Monoclinic InGa2Al3P6 from first principles

InGa2Al3P6 was modelled from InGa2Al3As6 (Cm; itself made from GaAs by substitution) by replacing As by P.

How was it computed?
Structure relaxed by PBEsol in our DFT code. Also run on that structure: the hybrid PBE0@PBE (GPAW). Relaxed separately: the machine-learned potential PET-OMat-S.

The formation energy's elemental references include orthorhombic P.

What does the calculation predict?
Property | Method and value
Band gap (eV) | PBEsol gives 1.37, PBE0@PBE gives 2.92
Formation energy (eV/atom) | PBEsol gives −0.442, PET-OMat-S gives −0.477
Volume per atom (Å³) | PBEsol gives 21.10, PET-OMat-S gives 21.73
Mean static permittivity | PBEsol gives 11.7

In PBEsol the gap is direct; the valence edge is mainly P p.

What is known of its stability?
At 0 K, PBEsol finds no imaginary vibration at the zone centre.

Where are the atoms?
data_InGa2Al3P6
_symmetry_space_group_name_H-M 'Cm'
_symmetry_Int_Tables_number 8
_cell_length_a 14.519
_cell_length_b 3.9
_cell_length_c 9.292
_cell_angle_alpha 90
_cell_angle_beta 105.75
_cell_angle_gamma 90
loop_
_atom_site_label
_atom_site_fract_x
_atom_site_fract_y
_atom_site_fract_z
Al1 0.7795 0 0.5524
Al2 0.054 0 0.6084
Al3 0.1091 0 0.2268
Ga1 0.3904 0 0.2808
Ga2 0.446 0 0.8883
P1 0.9845 0 0.3487
P2 0.2646 0 0.4005
P3 0.6497 0 0.6644
P4 0.9315 0 0.7362
P5 0.3296 0 0.0206
P6 0.5919 0 0.0771
In1 0.7212 0 0.9439

Computing times, on virtual CPUs of a shared Intel Xeon (Granite Rapids) server
Method | k-points | One run
PBEsol (our DFT code) | 6×6×3 | 2 min on 1 CPU
r2SCAN (our DFT code) | 6×6×3 | 96 s on 1 CPU
PBE0@PBE (GPAW) | 3×3×2 | not given
PET-OMat-S | n/a | under 1 s on 1 CPU
One run is the wall time to compute the 12-atom cell from scratch, at fixed geometry with those k-points, plus any analysis of its bands, orbitals and charges, which differs between methods.